Bi4S3Se3 (C2/m)

The starting structure is that of Bi2Se3 (R-3m), with half of the Se replaced by S in one ordered arrangement.

How was it computed?
The geometry is from PBE+D3(BJ) (VASP, 450 eV cutoff) under symmetry constraints. Single-point runs followed with the hybrid PBE0@PBE (GPAW) and r2SCAN+D3(BJ) (VASP). Values from the machine-learned potential MACE-MPA-0+D3(BJ) follow a separate relaxation.

Computing times, on virtual CPUs of a shared server
Method | k-points | One run
PBE+D3(BJ) (VASP) | 6×3×6 | not given
r2SCAN+D3(BJ) (VASP) | 6×3×6 | not given
PBE0@PBE (GPAW) | 3×2×3 | 3.6 min on 4 CPUs
MACE-MPA-0+D3(BJ) | n/a | under 1 s on 1 CPU
One run is the wall time to compute the 10-atom cell from scratch, at fixed geometry with those k-points, plus any analysis of its bands, orbitals and charges, which differs between methods.

Spin-orbit coupling is left out of the properties listed below, though the crystal holds Bi. The formation energy's elemental references include the S8 molecule.

Where are the atoms?
The crystal is monoclinic, C2/m (No. 12), with a = 18.801 Å, b = 4.078 Å, c = 7.063 Å, β = 97.1°. Its sites are S 4i (0.1792, 0, 0.394), 2d (0, 1/2, 1/2); Se 2a (0, 0, 0), 4i (0.3151, 0, 0.109); Bi 4i (0.6028, 0, 0.206), 4i (0.0994, 0, 0.692). Bi has 3 S at 2.73 to 3.00 and 3 Se at 2.86 to 3.05 Å.

What does the calculation predict?
Property | Method and value
Band gap (eV) | PBE+D3(BJ) gives 0.29, PBE0@PBE gives 1.26, r2SCAN+D3(BJ) gives 0.55
Formation energy (eV/atom) | PBE+D3(BJ) gives −0.429, MACE-MPA-0+D3(BJ) gives −0.466
Volume per atom (Å³) | PBE+D3(BJ) gives 26.87, MACE-MPA-0+D3(BJ) gives 27.01
Bulk modulus (GPa) | MACE-MPA-0+D3(BJ) gives 35

The PBE+D3(BJ) gap is so narrow that the bands may be crossed or inverted.

What is known of its stability?
At 0 K, MACE-MPA-0+D3(BJ) finds no imaginary vibration in a supercell of 80 atoms.